Relaxed structures: Y2Rh3Sn5

In Y2Rh3Sn5, one Sn atom in 20 (site 5 of 5) was replaced by Al or Cd. All runs used one cell of 40 atoms, in which the atoms and the lattice relaxed.

Y2Rh3Sn5 (P21), relaxed in r2SCAN:
{"group": "P2_1", "cell": {"a": 4.41, "b": 7.229, "c": 13.369, "beta": 99.48}, "sites": [["Rh", "2a", 0.1065, 0.7546, 0.2132], ["Rh", "2a", 0.2773, 0.9721, 0.555], ["Rh", "2a", 0.4492, 0.7205, 0.8988], ["Sn", "2a", 0.0963, 0.124, 0.1924], ["Sn", "2a", 0.2054, 0.6863, 0.4105], ["Sn", "2a", 0.2103, 0.2599, 0.4202], ["Sn", "2a", 0.3803, 0.0069, 0.7605], ["Sn", "2a", 0.4527, 0.338, 0.9052], ["Y", "2a", 0.0244, 0.4994, 0.0491], ["Y", "2a", 0.3279, 0.4804, 0.6563]]}

Y2Rh3Sn5 (P21), relaxed in PBEsol:
{"group": "P2_1", "cell": {"a": 4.388, "b": 7.145, "c": 13.273, "beta": 99.5}, "sites": [["Rh", "2a", 0.1063, 0.7537, 0.2128], ["Rh", "2a", 0.277, 0.9731, 0.5544], ["Rh", "2a", 0.4496, 0.7199, 0.8998], ["Sn", "2a", 0.0969, 0.1262, 0.1933], ["Sn", "2a", 0.2055, 0.6886, 0.4108], ["Sn", "2a", 0.2094, 0.2603, 0.4186], ["Sn", "2a", 0.3801, 0.0039, 0.7602], ["Sn", "2a", 0.4524, 0.3369, 0.9048], ["Y", "2a", 0.0237, 0.4996, 0.0478], ["Y", "2a", 0.3278, 0.4799, 0.6562]]}

Y2Rh3Sn5 (P21), relaxed in HSE06:
{"group": "P2_1", "cell": {"a": 4.395, "b": 7.184, "c": 13.337, "beta": 99.46}, "sites": [["Rh", "2a", 0.1067, 0.7546, 0.2138], ["Rh", "2a", 0.2772, 0.9729, 0.5549], ["Rh", "2a", 0.4492, 0.7197, 0.8988], ["Sn", "2a", 0.0963, 0.1245, 0.1926], ["Sn", "2a", 0.2055, 0.6863, 0.4107], ["Sn", "2a", 0.2101, 0.2608, 0.4197], ["Sn", "2a", 0.38, 0.0051, 0.7599], ["Sn", "2a", 0.4524, 0.3378, 0.9048], ["Y", "2a", 0.0242, 0.4997, 0.0491], ["Y", "2a", 0.328, 0.4808, 0.6565]]}

Al substituting for Sn (site 5 of 5) in Y2Rh3Sn5 (P21), 1 in 20, relaxed in r2SCAN:
40
Lattice="-4.412 0.0069 7.185 -4.4102 -0.0089 -7.1839 -2.2084 -13.1701 -0.0142" pbc="T T T"
Sn -4.412 -5.531 -5.471
Rh -6.626 -10.386 -5.424
Sn -6.611 -7.777 -4.944
Sn -4.394 -2.522 -4.484
Y -6.559 -12.571 -3.575
Sn -4.413 -10.018 -3.644
Y -6.616 -4.527 -3.495
Rh -4.41 -7.31 -3.394
Al -2.205 -1.322 -2.427
Sn -6.616 -1.236 -2.425
Sn -6.618 -7.636 -1.873
Rh -4.39 -2.763 -1.844
Rh -4.413 -11.957 -1.611
Rh -8.824 -11.834 -1.576
Sn -8.82 -5.385 -1.354
Sn -4.417 -5.383 -1.351
Sn -6.591 -10.649 -0.914
Sn -2.205 -3.136 -0.117
Sn -6.617 -3.145 -0.025
Y -8.858 -0.634 -0.013
Y -4.374 -0.632 -0.016
Y -8.823 -8.664 0.119
Y -4.413 -8.623 0.143
Rh -6.62 -5.846 0.19
Rh -2.208 -5.847 0.191
Sn -8.825 -11.92 1.156
Sn -4.415 -11.929 1.191
Sn -4.413 -5.524 1.718
Rh -6.613 -10.374 1.757
Rh -2.206 -1.35 1.998
Rh -6.617 -1.298 2.062
Sn -6.624 -7.766 2.242
Sn -4.428 -2.515 2.697
Y -6.682 -12.563 3.609
Sn -4.414 -10.022 3.557
Y -6.62 -4.521 3.736
Rh -4.412 -7.312 3.781
Sn -6.617 -7.625 5.315
Rh -4.433 -2.753 5.337
Sn -6.647 -10.643 6.275

Al substituting for Sn (site 5 of 5) in Y2Rh3Sn5 (P21), 1 in 20, relaxed in PBEsol:
40
Lattice="-4.3913 0.0059 7.101 -4.3897 -0.0079 -7.0999 -2.1982 -13.0754 -0.0123" pbc="T T T"
Rh -6.596 -10.315 -5.354
Sn -4.391 -5.47 -5.408
Sn -6.58 -7.716 -4.902
Sn -4.376 -2.517 -4.447
Sn -4.392 -9.941 -3.576
Y -6.537 -12.495 -3.535
Y -6.586 -4.496 -3.451
Rh -4.39 -7.249 -3.36
Al -2.195 -1.309 -2.387
Sn -6.586 -1.237 -2.388
Sn -6.588 -7.602 -1.854
Rh -4.367 -2.739 -1.815
Rh -4.392 -11.885 -1.59
Rh -8.783 -11.764 -1.555
Sn -8.779 -5.351 -1.354
Sn -4.397 -5.348 -1.352
Sn -6.561 -10.563 -0.918
Sn -2.195 -3.117 -0.094
Sn -6.587 -3.127 -0.001
Y -8.812 -0.614 -0.011
Y -4.358 -0.612 -0.014
Y -8.782 -8.598 0.122
Y -4.393 -8.563 0.142
Rh -6.589 -5.813 0.183
Rh -2.198 -5.812 0.184
Sn -8.784 -11.826 1.153
Sn -4.394 -11.838 1.181
Rh -6.582 -10.305 1.743
Sn -4.393 -5.465 1.695
Rh -2.196 -1.327 1.978
Rh -6.587 -1.275 2.05
Sn -6.593 -7.706 2.2
Sn -4.406 -2.511 2.651
Sn -4.394 -9.942 3.532
Y -6.643 -12.488 3.564
Rh -4.392 -7.25 3.732
Y -6.589 -4.488 3.695
Sn -6.586 -7.591 5.252
Rh -4.415 -2.73 5.283
Sn -6.615 -10.557 6.186

Al substituting for Sn (site 5 of 5) in Y2Rh3Sn5 (P21), 1 in 20, relaxed in HSE06:
40
Lattice="-4.4041 0.0099 7.1281 -4.4012 -0.0129 -7.1263 -2.2057 -13.1407 -0.0204" pbc="T T T"
Rh -6.616 -10.361 -5.386
Sn -4.403 -5.518 -5.443
Sn -6.6 -7.764 -4.915
Sn -4.389 -2.525 -4.456
Sn -4.405 -9.988 -3.602
Y -6.553 -12.547 -3.55
Y -6.603 -4.518 -3.485
Rh -4.402 -7.296 -3.384
Al -2.201 -1.314 -2.389
Sn -6.604 -1.242 -2.392
Sn -6.606 -7.626 -1.873
Rh -4.38 -2.763 -1.828
Rh -4.405 -11.917 -1.591
Rh -8.808 -11.812 -1.557
Sn -8.806 -5.376 -1.357
Sn -4.408 -5.374 -1.355
Sn -6.584 -10.622 -0.917
Sn -2.201 -3.142 -0.093
Sn -6.605 -3.151 -0.003
Y -8.839 -0.628 -0.006
Y -4.367 -0.625 -0.011
Y -8.807 -8.647 0.111
Y -4.405 -8.61 0.126
Rh -6.607 -5.831 0.172
Rh -2.205 -5.837 0.177
Sn -8.809 -11.891 1.155
Sn -4.408 -11.898 1.184
Rh -6.602 -10.345 1.737
Sn -4.406 -5.507 1.688
Rh -2.203 -1.346 1.992
Rh -6.606 -1.299 2.064
Sn -6.61 -7.748 2.213
Sn -4.416 -2.515 2.667
Sn -4.407 -9.99 3.538
Y -6.665 -12.535 3.576
Rh -4.405 -7.293 3.736
Y -6.609 -4.504 3.691
Sn -6.605 -7.612 5.259
Rh -4.427 -2.748 5.295
Sn -6.631 -10.613 6.214

Cd substituting for Sn (site 5 of 5) in Y2Rh3Sn5 (P21), 1 in 20, relaxed in r2SCAN:
40
Lattice="-4.4214 -0.0072 7.1809 -4.4193 0.0067 -7.1795 -2.2109 -13.2479 0.013" pbc="T T T"
Rh -6.642 -10.427 -5.407
Sn -4.419 -5.551 -5.446
Sn -6.631 -7.811 -4.926
Sn -4.396 -2.514 -4.461
Y -6.581 -12.593 -3.558
Sn -4.42 -10.041 -3.635
Y -6.629 -4.542 -3.482
Rh -4.418 -7.345 -3.386
Cd -2.209 -1.289 -2.373
Sn -6.63 -1.231 -2.441
Sn -6.631 -7.682 -1.859
Rh -4.516 -2.853 -1.808
Rh -8.842 -11.908 -1.578
Rh -4.421 -11.839 -1.577
Sn -8.839 -5.456 -1.331
Sn -4.423 -5.451 -1.329
Sn -6.645 -10.695 -0.888
Sn -2.209 -3.187 -0.086
Sn -6.63 -3.202 -0.02
Y -8.85 -0.657 -0.001
Y -4.409 -0.655 -0.002
Y -4.42 -8.689 0.147
Y -8.842 -8.688 0.152
Rh -6.632 -5.902 0.22
Rh -2.212 -5.896 0.214
Sn -8.843 -11.978 1.172
Sn -4.42 -12.012 1.188
Sn -4.423 -5.567 1.738
Rh -6.621 -10.435 1.77
Rh -2.21 -1.362 1.982
Rh -6.63 -1.307 1.966
Sn -6.63 -7.821 2.26
Sn -4.443 -2.523 2.717
Y -6.683 -12.601 3.621
Sn -4.423 -10.084 3.552
Rh -4.422 -7.367 3.796
Y -6.632 -4.554 3.751
Sn -6.631 -7.686 5.327
Rh -4.324 -2.862 5.369
Sn -6.619 -10.703 6.295

Cd substituting for Sn (site 5 of 5) in Y2Rh3Sn5 (P21), 1 in 20, relaxed in PBEsol:
40
Lattice="-4.3984 -0.0102 7.099 -4.3962 0.0094 -7.0976 -2.1999 -13.1501 0.0183" pbc="T T T"
Sn -4.396 -5.485 -5.381
Rh -6.607 -10.352 -5.335
Sn -6.596 -7.745 -4.883
Sn -4.372 -2.506 -4.424
Sn -4.398 -9.961 -3.568
Y -6.545 -12.519 -3.515
Y -6.595 -4.51 -3.428
Rh -4.395 -7.281 -3.349
Sn -6.596 -1.227 -2.405
Cd -2.198 -1.289 -2.34
Sn -6.596 -7.647 -1.837
Rh -4.489 -2.827 -1.781
Rh -8.795 -11.833 -1.554
Rh -4.398 -11.775 -1.554
Sn -8.793 -5.419 -1.326
Sn -4.401 -5.414 -1.323
Sn -6.608 -10.605 -0.89
Sn -2.197 -3.164 -0.069
Sn -6.596 -3.181 0
Y -8.808 -0.635 -0.006
Y -4.383 -0.633 -0.006
Y -8.796 -8.623 0.153
Y -4.398 -8.624 0.152
Rh -6.597 -5.868 0.215
Rh -2.201 -5.858 0.209
Sn -8.798 -11.882 1.168
Sn -4.397 -11.917 1.188
Sn -4.4 -5.503 1.721
Rh -6.587 -10.364 1.76
Rh -6.596 -1.282 1.951
Rh -2.199 -1.339 1.964
Sn -6.597 -7.76 2.221
Sn -4.421 -2.519 2.671
Sn -4.399 -10.003 3.536
Y -6.651 -12.531 3.582
Y -6.598 -4.521 3.717
Rh -4.399 -7.306 3.751
Sn -6.597 -7.652 5.267
Rh -4.305 -2.839 5.315
Sn -6.587 -10.614 6.21

Cd substituting for Sn (site 5 of 5) in Y2Rh3Sn5 (P21), 1 in 20, relaxed in HSE06:
40
Lattice="-4.4168 -0.0094 7.1221 -4.4127 0.0081 -7.1196 -2.2093 -13.2194 0.0167" pbc="T T T"
Rh -6.638 -10.398 -5.36
Sn -4.413 -5.535 -5.415
Sn -6.624 -7.794 -4.893
Sn -4.392 -2.516 -4.428
Sn -4.414 -10.007 -3.586
Y -6.58 -12.566 -3.525
Y -6.62 -4.53 -3.466
Rh -4.412 -7.327 -3.371
Sn -6.622 -1.231 -2.406
Cd -2.206 -1.297 -2.323
Sn -6.623 -7.671 -1.854
Rh -4.521 -2.85 -1.787
Rh -4.417 -11.804 -1.551
Rh -8.831 -11.884 -1.548
Sn -8.83 -5.446 -1.331
Sn -4.416 -5.44 -1.328
Sn -6.641 -10.67 -0.885
Sn -6.622 -3.206 0.004
Sn -2.205 -3.202 -0.046
Y -8.83 -0.649 0.014
Y -4.413 -0.646 0.013
Y -8.833 -8.675 0.142
Y -4.414 -8.673 0.134
Rh -6.623 -5.886 0.207
Rh -2.21 -5.887 0.202
Sn -4.416 -11.982 1.189
Sn -8.834 -11.942 1.18
Sn -4.417 -5.553 1.711
Rh -6.612 -10.406 1.756
Rh -2.209 -1.358 1.977
Rh -6.622 -1.302 1.974
Sn -6.622 -7.804 2.232
Sn -4.435 -2.527 2.691
Sn -4.419 -10.054 3.544
Y -6.67 -12.575 3.594
Y -6.625 -4.547 3.704
Rh -4.419 -7.353 3.754
Sn -6.623 -7.679 5.273
Rh -4.309 -2.861 5.332
Sn -6.609 -10.68 6.239
